Relaxed structures: AlInSbBi

In AlInSbBi, every Sb atom was replaced by P or As. Each began in the structure of AlInSbBi, and the atoms and the lattice relaxed within its symmetry.

AlInSbBi (Pmm2), relaxed in r2SCAN+SOC (our DFT code):
{"group": "Pmm2", "cell": {"a": 4.549, "b": 4.574, "c": 6.484}, "sites": [["Al", "1b", 0, 0.5, 0.2564], ["Bi", "1a", 0, 0, 0.0174], ["In", "1c", 0.5, 0, 0.7429], ["Sb", "1d", 0.5, 0.5, 0.4834]]}

AlInPBi (Pmm2), relaxed in r2SCAN (our DFT code):
{"group": "Pmm2", "cell": {"a": 4.252, "b": 4.349, "c": 6.163}, "sites": [["Al", "1b", 0, 0.5, 0.2816], ["Bi", "1a", 0, 0, 0.0209], ["In", "1c", 0.5, 0, 0.716], ["P", "1d", 0.5, 0.5, 0.4814]]}

AlInPBi (Pmm2), relaxed in r2SCAN+SOC (our DFT code):
{"group": "Pmm2", "cell": {"a": 4.242, "b": 4.349, "c": 6.177}, "sites": [["Al", "1b", 0, 0.5, 0.2818], ["Bi", "1a", 0, 0, 0.0214], ["In", "1c", 0.5, 0, 0.7156], ["P", "1d", 0.5, 0.5, 0.4812]]}

AlInPBi (Pmm2), relaxed in HSE06 (our DFT code):
{"group": "Pmm2", "cell": {"a": 4.249, "b": 4.341, "c": 6.148}, "sites": [["Al", "1b", 0, 0.5, 0.2813], ["Bi", "1a", 0, 0, 0.0206], ["In", "1c", 0.5, 0, 0.7163], ["P", "1d", 0.5, 0.5, 0.4819]]}

AlInPBi (Pmm2), relaxed in LDA (SIESTA):
{"group": "Pmm2", "cell": {"a": 4.219, "b": 4.318, "c": 6.108}, "sites": [["Al", "1b", 0, 0.5, 0.282], ["Bi", "1a", 0, 0, 0.0205], ["In", "1c", 0.5, 0, 0.7154], ["P", "1d", 0.5, 0.5, 0.4821]]}

AlInAsBi (Pmm2), relaxed in r2SCAN (our DFT code):
{"group": "Pmm2", "cell": {"a": 4.348, "b": 4.42, "c": 6.254}, "sites": [["Al", "1b", 0, 0.5, 0.2736], ["As", "1d", 0.5, 0.5, 0.4818], ["Bi", "1a", 0, 0, 0.0199], ["In", "1c", 0.5, 0, 0.7247]]}

AlInAsBi (Pmm2), relaxed in LDA (VASP):
{"group": "Pmm2", "cell": {"a": 4.31, "b": 4.385, "c": 6.185}, "sites": [["Al", "1b", 0, 0.5, 0.2746], ["As", "1d", 0.5, 0.5, 0.4831], ["Bi", "1a", 0, 0, 0.0188], ["In", "1c", 0.5, 0, 0.7235]]}

AlInAsBi (Pmm2), relaxed in r2SCAN+SOC (our DFT code):
{"group": "Pmm2", "cell": {"a": 4.341, "b": 4.421, "c": 6.268}, "sites": [["Al", "1b", 0, 0.5, 0.2737], ["As", "1d", 0.5, 0.5, 0.4816], ["Bi", "1a", 0, 0, 0.0204], ["In", "1c", 0.5, 0, 0.7243]]}

AlInAsBi (Pmm2), relaxed in HSE06 (our DFT code):
{"group": "Pmm2", "cell": {"a": 4.347, "b": 4.415, "c": 6.245}, "sites": [["Al", "1b", 0, 0.5, 0.273], ["As", "1d", 0.5, 0.5, 0.4823], ["Bi", "1a", 0, 0, 0.0197], ["In", "1c", 0.5, 0, 0.7251]]}

AlInAsBi (Pmm2), held on the lattice of AlInSbBi, relaxed in r2SCAN (our DFT code):
{"group": "Pmm2", "cell": {"a": 4.552, "b": 4.579, "c": 6.463}, "sites": [["Al", "1b", 0, 0.5, 0.273], ["As", "1d", 0.5, 0.5, 0.4823], ["Bi", "1a", 0, 0, 0.0183], ["In", "1c", 0.5, 0, 0.7264]]}

AlInAsBi (Pmm2), held on the lattice of AlInSbBi, relaxed in PBEsol (our DFT code):
{"group": "Pmm2", "cell": {"a": 4.536, "b": 4.565, "c": 6.426}, "sites": [["Al", "1b", 0, 0.5, 0.2734], ["As", "1d", 0.5, 0.5, 0.4827], ["Bi", "1a", 0, 0, 0.0181], ["In", "1c", 0.5, 0, 0.7257]]}

AlInAsBi (Pmm2), held on the lattice of AlInSbBi, relaxed in r2SCAN+SOC (our DFT code):
{"group": "Pmm2", "cell": {"a": 4.552, "b": 4.579, "c": 6.478}, "sites": [["Al", "1b", 0, 0.5, 0.274], ["As", "1d", 0.5, 0.5, 0.4818], ["Bi", "1a", 0, 0, 0.0187], ["In", "1c", 0.5, 0, 0.7256]]}

AlInAsBi (Pmm2), held on the lattice of AlInSbBi, relaxed in HSE06 (our DFT code):
{"group": "Pmm2", "cell": {"a": 4.546, "b": 4.568, "c": 6.446}, "sites": [["Al", "1b", 0, 0.5, 0.2724], ["As", "1d", 0.5, 0.5, 0.4827], ["Bi", "1a", 0, 0, 0.0179], ["In", "1c", 0.5, 0, 0.7269]]}

AlInAsBi (Pmm2), held on the lattice of AlInSbBi, relaxed in LDA (SIESTA):
{"group": "Pmm2", "cell": {"a": 4.514, "b": 4.538, "c": 6.393}, "sites": [["Al", "1b", 0, 0.5, 0.273], ["As", "1d", 0.5, 0.5, 0.4829], ["Bi", "1a", 0, 0, 0.0173], ["In", "1c", 0.5, 0, 0.7268]]}
